Relaxed structures from a DFT study of N on F's site in CaF2 (Fm-3m)

They can include metastable forms and reference structures, such as a clean host or a free molecule. Learned potentials proposed many of the starting structures, and made any amorphous part.

A periodic cell (Ca20F39N, charge -2), relaxed in r2SCAN:
60
Lattice="-2.7192 5.4383 8.1575 8.1575 5.4383 2.7192 -8.1575 5.4383 -2.7192" pbc="T T T"
Ca -8.055 5.549 -2.625
N -6.799 6.801 -1.363
Ca -5.543 5.549 -0.101
Ca -2.745 2.744 0.002
Ca -2.694 8.182 -0.009
F -1.373 4.101 1.321
F -1.352 6.802 1.317
F -4.089 4.065 1.375
F 4.092 4.101 1.39
F 1.359 4.242 1.356
F -4.052 6.826 1.369
F 1.36 6.801 1.357
F 4.071 6.801 1.395
F 1.358 9.36 1.355
F -4.07 9.53 1.375
F -1.375 9.523 1.378
F -6.798 6.787 1.56
Ca 0.098 2.614 2.611
Ca -2.723 5.422 2.68
Ca 2.704 5.432 2.721
Ca -5.433 8.148 2.717
Ca -0.007 8.171 2.701
Ca -2.72 10.892 2.721
F -1.384 6.804 3.984
F -1.378 4.099 4.065
F 1.381 4.079 4.089
F -4.079 6.784 4.075
F 1.32 6.8 4.066
F 3.987 6.799 4.099
F 6.593 6.814 4.076
F -9.482 9.501 4.062
F -6.778 9.511 4.066
F -4.079 9.52 4.076
F -1.38 9.512 4.086
F 1.325 9.5 4.089
F -1.37 12.214 4.102
F -4.079 12.255 4.076
Ca -0.004 5.42 5.409
Ca -2.724 8.147 5.435
Ca 2.684 8.179 5.44
Ca -5.438 10.892 5.431
Ca -2.684 13.618 5.43
Ca 0.004 10.858 5.461
F -1.36 6.786 6.59
F -4.106 6.827 6.784
F 1.372 6.775 6.768
F -6.785 9.522 6.774
F -4.088 9.529 6.775
F -1.381 9.517 6.782
F 1.379 9.536 6.804
F 4.079 9.52 6.795
F -3.988 12.238 6.771
F -1.322 12.238 6.803
F -6.595 12.251 6.795
F 1.382 12.241 6.885
Ca -2.704 10.87 8.148
Ca 2.724 10.861 8.189
Ca 0.005 13.609 8.169
Ca -0.099 8.052 8.257
F 4.089 9.503 9.495

A periodic cell (Ca20F39N, atomic moments summing to 1.3 μB), relaxed in r2SCAN:
60
Lattice="-2.7192 5.4383 8.1575 8.1575 5.4383 2.7192 -8.1575 5.4383 -2.7192" pbc="T T T"
N -6.796 6.801 -1.364
F -4.127 6.796 -1.362
Ca -2.691 2.705 -0.004
Ca -5.426 5.351 0.007
Ca -2.747 8.143 -0.003
F -6.799 6.805 1.308
F -4.064 4.051 1.368
F -1.369 4.094 1.355
F 1.359 4.193 1.357
F -4.086 6.776 1.36
F -1.369 6.799 1.363
F 1.359 6.801 1.357
F 1.359 9.408 1.356
F -4.084 9.512 1.356
F -1.379 9.501 1.354
Ca -0.01 2.812 2.729
Ca -2.725 5.449 2.723
Ca 2.723 5.457 2.719
Ca -0.005 8.145 2.72
Ca -5.438 8.162 2.705
Ca -2.709 10.878 2.715
F -1.37 4.113 4.09
F 1.358 4.1 4.094
F -4.079 6.807 4.076
F -1.36 6.808 4.1
F 1.366 6.802 4.085
F 4.103 6.794 4.076
F 6.846 6.796 4.074
F -9.517 9.507 4.066
F -6.799 9.528 4.08
F -4.079 9.52 4.075
F -1.36 9.529 4.07
F 1.359 9.507 4.085
F -4.079 12.232 4.076
F -1.363 12.264 4.068
Ca -2.719 8.162 5.446
Ca 2.726 8.153 5.441
Ca -5.449 10.878 5.435
Ca -0.001 10.897 5.407
Ca -2.727 13.591 5.429
Ca 0.001 5.458 5.463
F -4.072 6.776 6.791
F -1.359 6.805 6.842
F 1.363 6.826 6.802
F -6.779 9.501 6.797
F -4.074 9.512 6.795
F -1.358 9.539 6.776
F 4.079 9.52 6.795
F 1.371 9.552 6.779
F -4.103 12.232 6.794
F -1.367 12.24 6.786
F 1.359 12.247 6.77
Ca 0.01 8.251 8.141
Ca 2.726 10.887 8.147
Ca -2.733 16.228 8.144
Ca -2.724 10.895 8.151
Ca 0.003 13.582 8.15
F 1.369 9.534 9.514
F 4.064 9.489 9.502
F 1.369 12.238 9.507

A periodic cell (Ca20F39N, charge +2), relaxed in r2SCAN:
60
Lattice="-2.7192 5.4383 8.1575 8.1575 5.4383 2.7192 -8.1575 5.4383 -2.7192" pbc="T T T"
F -4.286 6.851 -1.359
Ca -2.735 2.788 -0.099
Ca -5.465 5.354 0.007
Ca -0.013 5.44 -0.005
Ca -2.801 8.079 0.026
N 1.086 1.307 1.08
F -0.405 1.434 1.193
F -6.833 6.831 1.187
F -4.092 4.047 1.322
F 1.363 6.777 1.337
F 1.307 9.392 1.342
F -1.376 4.008 1.355
F 1.412 4.151 1.392
F 4.17 4.189 1.407
F -4.12 6.727 1.363
F -1.368 6.78 1.441
F -4.11 9.481 1.372
F -1.464 9.51 1.384
Ca -2.736 5.431 2.722
Ca 2.809 5.517 2.721
Ca -5.449 8.13 2.702
Ca 0.042 2.978 2.844
Ca -0.014 8.107 2.779
Ca -2.816 10.789 2.787
F -1.401 12.291 3.862
F 4.361 6.787 4.041
F -9.495 9.523 3.985
F -1.355 4.17 4.105
F 1.432 4.159 4.122
F -4.05 6.825 4.071
F 1.46 6.811 4.074
F -6.805 9.52 4.083
F -4.153 9.512 4.107
F -1.409 9.525 4.079
F 1.324 9.516 4.073
F -4.178 12.208 4.061
F -1.315 6.846 4.369
Ca -2.747 13.527 5.337
Ca 0.099 5.429 5.439
Ca -2.797 8.224 5.436
Ca 2.728 8.184 5.426
Ca -5.537 10.917 5.442
Ca -0.028 10.91 5.354
F 1.42 9.621 6.742
F -1.41 12.218 6.712
F 1.338 12.242 6.714
F -3.995 6.694 6.849
F 1.205 6.897 6.803
F -6.843 9.542 6.773
F -4.106 9.532 6.777
F -1.345 9.468 6.776
F 4.1 9.514 6.755
F -4.161 12.183 6.826
F -1.495 6.889 7.751
Ca -2.849 15.851 8.034
Ca 2.766 10.924 8.113
Ca -0.009 13.555 8.107
Ca 0.163 8.454 8.177
F 3.992 9.328 9.395
F 1.4 12.293 9.45

A periodic cell (Ca20F39N, charge +4), relaxed in r2SCAN:
60
Lattice="-2.7192 5.4383 8.1575 8.1575 5.4383 2.7192 -8.1575 5.4383 -2.7192" pbc="T T T"
F -4.347 6.766 -1.367
N -7.03 6.935 -1.172
Ca -2.67 2.762 -0.129
Ca -5.183 5.131 -0.006
Ca -0.162 5.588 -0.049
Ca -2.895 8.173 0.022
F -6.917 6.801 0.23
F 1.387 9.585 1.313
F -0.278 1.404 1.406
F 1.296 2.88 1.424
F -3.873 4.038 1.371
F -1.23 4.075 1.383
F 3.841 4.111 1.358
F 1.332 6.617 1.377
F -4.364 6.785 1.39
F -1.489 6.901 1.391
F -4.106 9.544 1.426
F -1.366 9.676 1.356
Ca 0.002 8.195 2.735
Ca -2.834 5.627 2.79
Ca 2.877 5.603 2.828
Ca -5.38 8.281 2.853
Ca -2.752 10.756 2.856
Ca -0.419 3.176 3.166
F 1.347 4.103 4.011
F -9.484 9.362 3.991
F -1.295 12.262 4.028
F 4.459 6.806 4.076
F 1.472 6.902 4.066
F -6.829 9.558 4.056
F 1.39 9.702 4.06
F -4.044 12.212 4.059
F -4.106 6.88 4.201
F -1.3 6.894 4.163
F -4.054 9.506 4.184
F -1.359 9.5 4.174
F -1.636 4.385 4.32
Ca 2.849 8.194 5.399
Ca -5.444 10.86 5.411
Ca 0.04 5.553 5.506
Ca -0.124 10.786 5.542
Ca -2.885 13.553 5.46
Ca -2.688 8.143 5.562
F 1.293 12.27 6.538
F 1.509 6.812 6.713
F -6.733 9.424 6.698
F 1.438 9.579 6.692
F -4.046 9.548 6.81
F 4.038 9.559 6.779
F -1.485 12.2 6.754
F -4.286 12.262 6.819
F -4.029 6.723 6.965
F -1.301 6.736 7.063
F -1.35 9.503 7.069
Ca 0.301 8.184 7.908
Ca -2.751 15.958 7.88
Ca 2.681 10.914 8.118
Ca -0.01 13.521 8.081
F 3.87 9.429 9.453
F 1.378 12.26 9.457

A periodic cell (Ca20F39N, charge -1, atomic moments summing to 0.6 μB), relaxed in r2SCAN:
60
Lattice="-2.7192 5.4383 8.1575 8.1575 5.4383 2.7192 -8.1575 5.4383 -2.7192" pbc="T T T"
N -6.798 6.802 -1.362
Ca 0.016 0.076 0.01
Ca -2.748 2.737 -0.002
Ca -5.455 5.515 -0.016
Ca -2.691 8.176 -0.006
F -1.362 4.086 1.343
F -1.348 6.801 1.329
F -4.08 4.077 1.369
F 1.359 4.109 1.356
F 4.08 4.087 1.368
F -4.059 6.824 1.367
F 1.359 6.801 1.357
F 4.067 6.801 1.382
F -4.076 9.521 1.364
F -1.362 9.531 1.364
F 1.359 9.492 1.356
F -6.798 6.793 1.515
Ca 0.012 2.651 2.699
Ca -2.718 5.431 2.697
Ca 2.706 5.423 2.714
Ca -5.437 8.157 2.731
Ca 0 8.179 2.703
Ca -2.734 10.884 2.717
F -1.371 6.805 4.003
F -1.373 4.087 4.074
F 1.369 4.072 4.077
F -4.08 6.789 4.076
F 1.332 6.8 4.062
F 4.006 6.797 4.085
F 6.637 6.809 4.076
F -9.505 9.516 4.075
F -6.791 9.519 4.073
F -4.079 9.52 4.076
F -1.368 9.52 4.078
F 1.348 9.517 4.077
F -4.079 12.249 4.075
F -1.369 12.216 4.095
Ca -0.002 5.426 5.407
Ca -2.72 8.155 5.42
Ca 2.7 8.171 5.434
Ca -5.424 10.883 5.435
Ca -2.701 13.608 5.436
Ca 0.002 10.864 5.463
F -1.36 6.791 6.634
F -4.098 6.823 6.785
F 1.369 6.777 6.776
F -6.796 9.532 6.786
F -4.081 9.52 6.787
F -1.368 9.509 6.793
F 1.372 9.524 6.795
F 4.079 9.519 6.795
F -6.639 12.248 6.794
F -4.008 12.235 6.785
F -1.333 12.238 6.807
F 1.369 12.243 6.866
Ca -0.013 8.087 8.171
Ca -2.706 10.862 8.155
Ca 2.717 10.869 8.172
Ca -0.001 13.616 8.167
F 4.081 9.515 9.5

A periodic cell (Ca20F39N, charge +1, atomic moments summing to 0.7 μB), relaxed in r2SCAN:
60
Lattice="-2.7192 5.4383 8.1575 8.1575 5.4383 2.7192 -8.1575 5.4383 -2.7192" pbc="T T T"
F -4.341 6.817 -1.352
F -4.062 4.095 -1.344
Ca -2.7 2.76 -0.053
Ca 0.003 5.431 0.014
Ca -2.767 8.127 -0.008
Ca -5.431 5.385 0.057
F -4.058 4.069 1.342
F 1.379 6.795 1.349
F -6.76 6.869 1.307
F -1.364 9.516 1.306
F 1.399 9.542 1.312
N 0.344 1.369 1.37
F -1.35 4.048 1.402
F 1.41 4.065 1.413
F -4.07 6.775 1.37
F -1.349 6.797 1.365
F -4.063 9.502 1.366
Ca -2.71 5.468 2.732
Ca 2.793 5.481 2.72
Ca -5.405 8.163 2.746
Ca 0.019 8.17 2.699
Ca -2.723 10.804 2.758
Ca 0.022 3.006 2.972
F 7.016 6.763 4.048
F -9.45 9.407 3.991
F -1.349 12.284 4.007
F -4.052 6.802 4.094
F -1.306 6.843 4.109
F 1.436 6.844 4.061
F 4.269 6.793 4.069
F -6.781 9.528 4.11
F -4.065 9.501 4.109
F -1.345 9.527 4.073
F 1.361 9.531 4.073
F -4.08 12.189 4.061
F -1.413 4.207 4.177
F 1.446 4.209 4.185
Ca 2.764 8.158 5.422
Ca -5.459 10.869 5.442
Ca 0.002 10.905 5.397
Ca -2.745 13.528 5.391
Ca 0.056 5.514 5.488
Ca -2.696 8.144 5.463
F -4.056 6.74 6.813
F 1.403 6.853 6.819
F -4.055 9.503 6.802
F -1.352 9.526 6.789
F 1.372 9.546 6.755
F 4.085 9.506 6.759
F -4.16 12.191 6.81
F -1.392 12.201 6.772
F 1.362 12.24 6.759
F -1.317 6.764 6.88
Ca -2.719 16.045 7.915
Ca 0.032 8.258 8.099
Ca 2.725 10.881 8.119
Ca 0.024 13.568 8.136
F 4.017 9.394 9.407
F 1.381 9.545 9.499
F 1.392 12.263 9.494

A periodic cell (Ca20F39N, charge +3, atomic moments summing to 0.8 μB), relaxed in r2SCAN:
60
Lattice="-2.7192 5.4383 8.1575 8.1575 5.4383 2.7192 -8.1575 5.4383 -2.7192" pbc="T T T"
F -4.283 6.732 -1.384
N -6.865 6.833 -1.189
Ca -2.577 2.672 -0.041
Ca -5.128 5.101 0.015
Ca -2.863 8.191 0.026
F -6.928 6.711 0.199
F 1.289 2.775 1.378
F -3.833 4.012 1.406
F 3.84 4.083 1.351
F -1.234 4.237 1.389
F 1.33 6.648 1.387
F -4.33 6.783 1.367
F -1.478 6.904 1.382
F -1.365 9.538 1.377
F -4.091 9.57 1.401
F 1.419 9.577 1.369
Ca 0.011 8.186 2.745
Ca -2.779 5.606 2.788
Ca 2.814 5.561 2.807
Ca -5.369 8.301 2.806
Ca -2.656 10.867 2.77
Ca -0.484 2.986 2.98
F 1.291 3.993 3.941
F 4.242 6.814 4.07
F -4.091 6.906 4.125
F 1.418 6.855 4.089
F 7.017 6.858 4.144
F -9.545 9.488 4.098
F -6.813 9.552 4.051
F -4.01 9.556 4.119
F 1.441 9.67 4.095
F -3.99 12.26 4.076
F -1.314 6.871 4.154
F -1.316 9.527 4.163
F -1.286 12.257 4.204
F -1.561 4.283 4.265
Ca 2.849 8.174 5.412
Ca -5.395 10.854 5.401
Ca 0.006 5.494 5.487
Ca -2.675 8.175 5.514
Ca -2.843 13.63 5.515
Ca -0.096 10.809 5.563
F 1.324 12.286 6.559
F 1.514 6.78 6.712
F -6.66 9.396 6.728
F 1.454 9.576 6.712
F -4.022 6.76 6.794
F -4.019 9.548 6.813
F 4.054 9.58 6.8
F -4.256 12.29 6.806
F -1.438 12.26 6.818
F -1.292 6.787 7.012
F -1.321 9.54 7.065
Ca 0.305 8.165 7.901
Ca 2.706 10.946 8.108
Ca -2.859 11.05 8.102
Ca 0.002 13.571 8.11
Ca -2.82 16.155 8.054
F 3.894 9.509 9.514
F 1.373 12.235 9.472

A periodic cell (Ca20F39N, charge +4), relaxed in r2SCAN:
60
Lattice="-2.7192 5.4383 8.1575 8.1575 5.4383 2.7192 -8.1575 5.4383 -2.7192" pbc="T T T"
F -5.353 6.654 -1.419
N -6.766 6.774 -1.295
Ca -0.177 5.673 -0.056
Ca -2.532 2.682 -0.028
F -6.909 6.642 0.092
Ca -2.749 8.302 0.135
Ca -5.16 4.913 0.226
F -4.293 6.774 1.207
F 1.253 2.731 1.282
F -1.089 1.436 1.409
F 3.84 3.942 1.396
F -1.202 4.262 1.375
F 1.347 6.655 1.411
F -1.448 6.933 1.425
F -4.049 9.606 1.419
F -1.29 9.564 1.404
F 1.459 9.609 1.419
F -3.766 3.937 1.523
Ca -2.718 5.585 2.806
Ca 2.835 5.561 2.816
Ca 0.041 8.163 2.788
Ca -5.346 8.29 2.755
Ca -2.594 10.898 2.764
Ca -0.446 3.006 2.966
F 1.357 3.948 3.902
F -6.755 9.56 4.043
F 4.266 6.815 4.072
F -4.07 6.896 4.06
F -9.511 9.535 4.13
F -3.944 9.513 4.061
F -3.932 12.224 4.116
F 1.464 6.805 4.191
F -1.28 6.865 4.181
F -1.283 9.549 4.169
F 1.405 9.556 4.182
F -1.257 12.298 4.197
F -1.512 4.284 4.286
Ca -5.269 10.757 5.335
Ca 0.034 5.495 5.526
Ca 2.898 8.108 5.507
Ca -2.658 8.181 5.477
Ca -2.826 13.667 5.528
Ca -0.108 10.895 5.552
F 1.326 12.337 6.553
F 1.506 9.69 6.683
F -3.995 6.784 6.772
F -6.64 9.548 6.779
F -3.983 9.542 6.803
F 4.082 9.576 6.844
F -4.451 12.295 6.826
F -1.474 12.325 6.837
F 1.528 6.814 6.938
F -1.263 6.854 7.011
F -1.362 9.654 7.015
Ca 0.247 8.375 7.765
Ca 2.757 10.992 8.1
Ca 0.025 13.603 8.121
F 3.918 9.539 9.535
F 1.398 12.262 9.474
Ca 5.352 10.754 10.767

A periodic cell (Ca20F39N, charge +2), relaxed in r2SCAN:
60
Lattice="-2.7192 5.4383 8.1575 8.1575 5.4383 2.7192 -8.1575 5.4383 -2.7192" pbc="T T T"
F -4.128 4.088 -1.368
F -4.379 6.798 -1.385
N -7.501 6.751 -1.272
Ca -2.708 2.814 -0.058
Ca -2.877 8.14 0.005
Ca -5.486 5.381 0.062
F 0.896 2.692 0.983
F -4.055 4.087 1.327
F 3.827 4.109 1.331
F -1.42 6.84 1.332
F 1.315 9.477 1.318
F -1.42 9.553 1.322
F -0.849 1.321 1.402
F 1.341 6.547 1.363
F -6.848 6.844 1.447
F -4.146 6.775 1.369
F 4.091 6.858 1.384
F -4.123 9.514 1.406
F -1.289 4.066 1.452
Ca -2.748 5.479 2.734
Ca -0.023 8.146 2.706
Ca 2.855 5.569 2.819
Ca -5.449 8.13 2.765
Ca -2.759 10.746 2.821
Ca -0.139 2.839 3.107
F 1.373 4.195 3.957
F -9.521 9.396 4.002
F -6.849 9.494 4.027
F -4.091 6.792 4.13
F -1.339 6.811 4.078
F 4.376 6.809 4.1
F 1.445 6.865 4.061
F -4.112 9.461 4.136
F -1.371 9.476 4.143
F 1.319 9.528 4.069
F -4.128 12.173 4.063
F -1.454 12.206 4.082
F -1.485 4.164 4.2
Ca 0.014 5.473 5.42
Ca 2.791 8.18 5.398
Ca -5.519 10.83 5.415
Ca -2.852 13.536 5.423
Ca -2.718 8.118 5.501
Ca -0.042 10.869 5.466
F 1.419 6.778 6.719
F 1.413 9.538 6.72
F -1.329 6.726 6.818
F -4.092 9.523 6.785
F 4.056 9.52 6.778
F -4.269 12.215 6.793
F -1.476 12.218 6.785
F 1.304 12.22 6.83
F -4.092 6.752 6.882
F -1.363 9.541 6.928
Ca 0.147 8.155 7.921
Ca -2.763 16.053 7.913
Ca -2.858 10.936 8.101
Ca 2.672 10.897 8.147
Ca -0.044 13.546 8.146
F 3.894 9.418 9.451

A periodic cell (Ca20F39N, charge +2), relaxed in r2SCAN:
60
Lattice="-2.7192 5.4383 8.1575 8.1575 5.4383 2.7192 -8.1575 5.4383 -2.7192" pbc="T T T"
N -7.352 6.733 -1.494
F -4.128 4.109 -1.369
F -4.351 6.851 -1.349
Ca -2.741 2.791 -0.084
Ca -5.475 5.347 0.039
Ca -0.02 5.446 0.007
Ca -2.817 8.075 0.033
F -0.698 1.401 1.246
F -6.842 6.831 1.236
F -4.092 4.047 1.336
F 1.313 9.417 1.34
F -1.376 4.027 1.369
F 1.406 4.116 1.391
F 4.161 4.187 1.408
F -4.13 6.73 1.369
F -1.378 6.782 1.447
F 1.356 6.776 1.351
F -4.115 9.485 1.376
F -1.469 9.497 1.387
Ca -2.749 5.436 2.732
Ca 2.796 5.509 2.724
Ca -5.455 8.135 2.716
Ca -0.019 8.113 2.778
Ca -2.824 10.786 2.796
Ca 0.025 2.972 2.868
F -1.414 12.282 3.91
F -9.499 9.554 3.997
F -1.378 4.163 4.119
F 1.429 4.151 4.118
F -4.061 6.828 4.073
F 1.448 6.809 4.082
F 4.335 6.792 4.058
F -6.818 9.52 4.089
F -4.166 9.522 4.114
F -1.41 9.526 4.079
F 1.31 9.511 4.079
F -4.197 12.211 4.07
F -1.328 6.842 4.368
Ca 0.099 5.412 5.418
Ca -2.814 8.238 5.421
Ca 2.723 8.185 5.424
Ca -0.033 10.91 5.373
Ca -2.769 13.529 5.355
Ca -5.545 10.906 5.453
F 1.417 9.615 6.74
F -1.42 12.234 6.734
F 1.327 12.245 6.737
F -3.993 6.691 6.827
F 1.162 6.884 6.814
F -4.105 9.525 6.794
F -1.348 9.47 6.771
F 4.09 9.514 6.765
F -4.186 12.178 6.836
F -1.67 7.051 7.949
Ca -2.867 15.854 8.036
Ca 2.751 10.922 8.11
Ca -0.01 13.559 8.128
Ca 0.169 8.46 8.171
F 3.975 9.329 9.407
F 1.4 12.291 9.471

A periodic cell (Ca20F39N, charge +1, atomic moments summing to 0.7 μB), relaxed in r2SCAN:
60
Lattice="-2.7192 5.4383 8.1575 8.1575 5.4383 2.7192 -8.1575 5.4383 -2.7192" pbc="T T T"
N -6.251 6.797 -1.363
F -4.762 6.784 -1.379
F -4.057 4.115 -1.326
Ca -2.664 2.683 -0.009
Ca -0.067 5.471 -0.02
Ca -2.718 8.213 0.047
Ca -5.463 5.186 0.204
F 1.33 4.12 1.301
F -4.07 6.733 1.267
F -6.811 6.761 1.334
F -4.08 9.506 1.349
F -1.346 9.527 1.334
F -4.032 3.963 1.437
F -1.368 4.09 1.353
F -1.373 6.817 1.358
F 1.355 6.79 1.357
F 1.347 9.486 1.377
Ca 0 2.789 2.743
Ca -2.719 5.427 2.723
Ca 2.733 5.427 2.697
Ca -5.444 8.125 2.672
Ca -0.005 8.119 2.729
Ca -2.674 10.873 2.698
F -4.097 6.78 4.026
F -4.072 9.483 4.024
F -1.365 9.516 4.037
F -1.371 12.277 4.046
F -1.358 4.09 4.086
F 1.371 4.071 4.062
F -1.352 6.779 4.073
F 1.402 6.753 4.101
F 4.163 6.756 4.061
F 7.031 6.801 4.051
F -9.5 9.515 4.064
F -6.795 9.497 4.053
F -4.054 12.179 4.08
F 1.306 9.405 4.153
Ca 0.015 5.442 5.449
Ca -2.735 8.14 5.382
Ca -10.851 10.829 5.371
Ca -5.415 10.777 5.359
Ca -0.045 10.93 5.392
Ca -2.747 13.591 5.427
Ca 2.747 8.084 5.477
F -1.435 9.614 6.694
F 1.393 9.606 6.715
F -4.066 6.767 6.768
F -1.363 6.836 6.771
F -4.078 9.489 6.766
F 4.077 9.495 6.816
F -4.343 12.22 6.79
F -1.451 12.264 6.797
F 1.319 12.254 6.779
F 1.373 6.824 6.886
Ca -0.046 8.386 7.934
Ca 2.722 10.889 8.134
Ca -0.004 13.59 8.159
F 1.368 9.451 9.465
F 4.087 9.5 9.521
F 1.368 12.23 9.507

A periodic cell (Ca20F39N, charge +1, atomic moments summing to 0.7 μB), relaxed in r2SCAN:
60
Lattice="-2.7192 5.4383 8.1575 8.1575 5.4383 2.7192 -8.1575 5.4383 -2.7192" pbc="T T T"
F -4.112 6.837 -1.354
Ca -2.694 2.706 -0.03
Ca -5.391 5.359 -0.013
Ca -2.757 8.102 0.025
Ca -0.233 10.631 0.01
N 1.371 1.354 0.637
F -6.807 6.792 1.086
F -4.051 4.064 1.34
F -1.362 4.081 1.328
F 1.365 6.808 1.349
F -4.107 9.516 1.347
F 1.397 4.088 1.358
F 4.165 4.198 1.397
F -4.097 6.753 1.361
F -1.35 6.767 1.428
F -1.455 9.414 1.416
F 1.31 9.496 1.375
Ca -0.055 2.776 2.685
Ca -2.715 5.443 2.739
Ca 2.737 5.476 2.71
Ca -5.448 8.166 2.661
Ca -2.756 10.889 2.718
Ca -0.009 8.129 2.769
F -4.063 6.858 4.041
F -1.344 4.094 4.061
F 1.347 4.075 4.055
F 1.372 6.784 4.077
F 4.094 6.809 4.053
F 6.806 6.756 4.074
F -6.799 9.531 4.067
F -4.115 9.549 4.062
F -1.38 9.543 4.064
F 1.369 9.511 4.068
F -9.556 9.574 4.059
F -4.112 12.251 4.077
F -1.376 12.269 4.051
F -1.355 6.814 4.308
Ca 0.055 5.392 5.424
Ca -2.775 8.248 5.408
Ca 2.742 8.168 5.416
Ca -5.469 10.909 5.43
Ca 0 10.914 5.363
Ca -2.733 13.584 5.417
F 1.458 9.64 6.717
F 1.349 12.279 6.689
F -4.002 6.77 6.772
F 1.299 6.86 6.778
F -6.796 9.524 6.771
F -4.085 9.53 6.786
F -1.311 9.504 6.763
F 4.109 9.537 6.78
F -4.09 12.211 6.823
F -1.362 12.246 6.775
F -1.376 6.828 7.309
Ca 0.235 8.424 8.146
Ca -2.702 10.881 8.148
Ca 2.767 10.952 8.106
Ca -0.01 13.607 8.129
F 3.996 9.416 9.451
F 1.385 12.28 9.457

A periodic cell (Ca39F77N, charge -2), relaxed in r2SCAN:
117
Lattice="-8.1575 5.4383 8.1575 -8.1575 -8.1575 5.4383 8.1575 5.4383 8.1575" pbc="T T T"
F -1.384 -1.385 1.388
Ca -2.719 -0.004 2.719
F -4.057 -4.064 4.058
F -4.096 -1.351 4.097
F -1.385 -1.392 4.096
F -1.384 1.326 4.099
F -4.092 1.368 4.074
F 1.363 1.353 4.273
Ca -2.743 -2.743 5.441
Ca -5.442 0.014 5.444
Ca -0.002 -0.006 5.426
Ca -2.695 2.715 5.413
Ca 2.722 2.714 5.44
Ca -8.054 -8.054 5.542
Ca -5.541 -5.541 5.544
N -6.797 -6.798 6.798
F -4.055 -4.059 6.832
F -6.799 -3.878 6.802
F -1.369 -1.367 6.804
F -6.799 -1.277 6.802
F -4.08 -1.348 6.801
F -6.802 1.384 6.795
F -4.069 1.353 6.789
F -1.359 1.354 6.808
F -6.769 4.072 6.771
F -4.049 4.058 6.766
F -1.342 4.061 6.805
F 1.358 4.072 6.817
F 4.075 4.084 6.822
F 1.359 1.356 6.879
Ca -8.054 -5.543 8.053
Ca -5.434 -2.729 8.162
Ca -8.162 0.001 8.158
Ca -2.721 0 8.156
Ca -5.436 2.73 8.151
Ca 0.003 2.712 8.171
Ca -2.719 5.436 8.154
Ca 2.714 5.429 8.168
F -9.538 -4.059 9.529
F -6.768 -4.07 9.545
F -4.052 -4.06 9.548
F -9.517 -1.359 9.516
F -6.8 -1.382 9.519
F -4.068 -1.352 9.526
F -1.359 -1.356 9.504
F -9.528 1.343 9.519
F -6.8 1.279 9.516
F -4.081 1.35 9.51
F -1.372 1.366 9.509
F 1.364 1.362 9.538
F -6.802 3.878 9.51
F -4.055 4.058 9.485
F -1.345 4.079 9.524
F 1.355 4.075 9.534
F 4.061 4.068 9.529
Ca -5.541 5.539 10.771
Ca -8.156 -2.751 10.856
Ca -2.696 -2.716 10.9
Ca -10.893 -0.012 10.894
Ca -5.443 -0.013 10.87
Ca -0.001 0.004 10.886
Ca -8.162 2.715 10.873
Ca -2.742 2.742 10.872
Ca 2.718 2.7 10.908
Ca 0.004 5.448 10.885
F -12.211 -1.388 12.217
F -9.499 -1.374 12.225
F -6.797 -1.377 12.235
F -4.094 -1.369 12.237
F -1.382 -1.328 12.215
F -9.516 1.336 12.244
F -6.797 1.337 12.232
F -4.095 1.351 12.219
F -1.384 1.39 12.214
F 1.329 1.39 12.228
F -6.827 4.049 12.244
F -1.358 4.101 12.231
F 1.361 4.101 12.24
F -1.341 6.811 12.246
F 1.36 6.815 12.241
F -4.055 4.061 12.254
F -4.054 6.824 12.261
Ca -8.154 -0.011 13.588
Ca -2.718 0.003 13.593
Ca -5.439 2.739 13.565
Ca -0.004 2.723 13.599
Ca -2.735 5.449 13.579
Ca 0 8.188 13.616
F -9.502 1.357 14.947
F -6.8 1.362 14.94
F -4.095 1.37 14.941
F -1.385 1.384 14.927
F -6.794 4.075 14.931
F -1.381 9.498 14.939
F -12.037 -1.36 14.955
F -9.442 -1.362 14.956
F -6.798 -1.359 14.955
F -4.154 -1.359 14.955
F -1.555 -1.359 14.954
F -4.078 4.082 14.957
F -1.366 4.095 14.952
F -4.069 6.798 14.97
F -1.361 6.798 14.96
Ca -10.877 0.001 16.32
Ca -5.443 0.009 16.305
Ca -8.154 2.726 16.301
Ca -2.703 2.703 16.304
Ca -5.433 5.438 16.315
Ca -2.704 8.174 16.325
F -6.798 4.083 17.595
F -9.501 1.377 17.668
F -6.799 1.365 17.654
F -4.082 1.355 17.654
F -4.068 4.076 17.659
F -4.079 6.796 17.675
Ca -5.434 2.724 19.033
F -6.791 4.086 20.197
